Computed properties of Ba2SrHf2TiO9 (Cmmm)

This crystal was derived from Ba2SrTi3O9 (Cmmm; itself made from BaTiO3 by substitution) by replacing 66.7% of the Ti by Hf in an ordered pattern.

How was it computed?
GPAW relaxed the cell in PBE, with GPAW's PBE PAW data sets, plane waves to 800 eV, Gaussian smearing of 0.02 eV. That geometry also served for PBE+U (VASP; U = 4.2 eV on Ti d). A copy was also relaxed with local-orbital PBEsol+U (SIESTA; U = 3 eV on Ti 3d).

Computing times, on virtual CPUs of a shared server
Method | k-points | One run
PBE (GPAW) | 5×5×6 | 7.8 min on 8 CPUs
PBE+U (VASP) | 5×5×6 | not given
PBEsol+U (SIESTA) | 5×5×6 | not given
LAK (VASP) | 5×5×6 | not given
One run is the wall time to compute the 15-atom cell from scratch, at fixed geometry with those k-points, plus any analysis of its bands, orbitals and charges, which differs between methods.

A machine-learned potential finds that this structure, once disturbed, distorts and gains at least 6 meV per atom.

Where are the atoms?
The crystal is orthorhombic (Cmmm). Its primitive cell in POSCAR format:
Ba2SrHf2TiO9
1.0
2.9167 -8.7403 0
2.9167 8.7403 0
0 0 4.1497
O Ti Hf Sr Ba
9 1 2 1 2
Direct
0 0 0.5
0.1642 0.3222 0
0.3222 0.1642 0
0.3417 0.6583 0.5
0.5 0 0
0.6778 0.8358 0
0.6583 0.3417 0.5
0.8358 0.6778 0
0 0.5 0
0 0 0
0.3359 0.6641 0
0.6641 0.3359 0
0.5 0.5 0.5
0.8392 0.1608 0.5
0.1608 0.8392 0.5

What does the calculation predict?
Property | PBE | PBE+U | PBEsol+U
Band gap (eV) | 2.51 | 2.87 | 2.74
Formation energy (eV/atom) | −3.222 | n/a | n/a
Volume per atom (Å³) | 14.11 | n/a | 13.61
Harmonic-mean electron mass (m_e) | n/a | 0.729 | 0.666

In PBE the gap is indirect; the valence edge is mainly O p; the conduction edge is mainly Ti d.

What is known of its stability?
At 0 K, the machine-learned potential MACE-MPA-0 finds it unstable, with imaginary vibration at the zone centre (down to 282i cm⁻¹).